BAl2As2Sb (Cm)

BAl2As2Sb was built from GaAl2As2Sb (Cm; itself made from AlAs by substitution) by replacing Ga by B.

Method
The geometry is from PBE (Quantum ESPRESSO, 50 Ry cutoff) under symmetry constraints. Single-point runs followed with the hybrid HSE06@PBE (GPAW) and LAK (VASP). Values from the machine-learned potential MACE-MPA-0+D3(BJ) follow a separate relaxation.

Computing times, on virtual CPUs of a shared server
Method | k-points | One run
PBE (Quantum ESPRESSO) | 7×7×5 | 2.8 min on 8 CPUs
LAK (VASP) | 7×7×5 | not given
HSE06@PBE (GPAW) | 4×4×3 | not given
MACE-MPA-0+D3(BJ) | n/a | under 1 s on 1 CPU
One run is the wall time to compute the 6-atom cell from scratch, at fixed geometry with those k-points, plus any analysis of its bands, orbitals and charges, which differs between methods.

The HSE06@PBE k-mesh misses a band edge, which was reached by a step of 0.15 eV along the PBE bands.

Structure
The crystal is monoclinic, Cm (No. 8), with a = 13.138 Å, b = 3.905 Å, c = 5.661 Å, β = 115.2°. Its sites are Al 2a (0.0134, 0, 0.001), 2a (0.3300, 0, 0.358); B 2a (0.6579, 0, 0.654); As 2a (0.5177, 0, 0.740), 2a (0.1632, 0, 0.457); Sb 2a (0.8179, 0, 0.040). B has 3 As at 2.10 to 2.26 and 1 Sb at 2.30 Å.

Properties
Property | Method and value
Band gap (eV) | PBE gives 0.05, HSE06@PBE gives 0.66, LAK gives 0.43
Formation energy (eV/atom) | PBE gives −0.047, MACE-MPA-0+D3(BJ) gives −0.010
Volume per atom (Å³) | PBE gives 21.90, MACE-MPA-0+D3(BJ) gives 20.90
Bulk modulus (GPa) | MACE-MPA-0+D3(BJ) gives 81
Harmonic-mean electron mass (m_e) | LAK gives 0.270

Stability
At 0 K, MACE-MPA-0+D3(BJ) finds no imaginary vibration in a supercell of 48 atoms.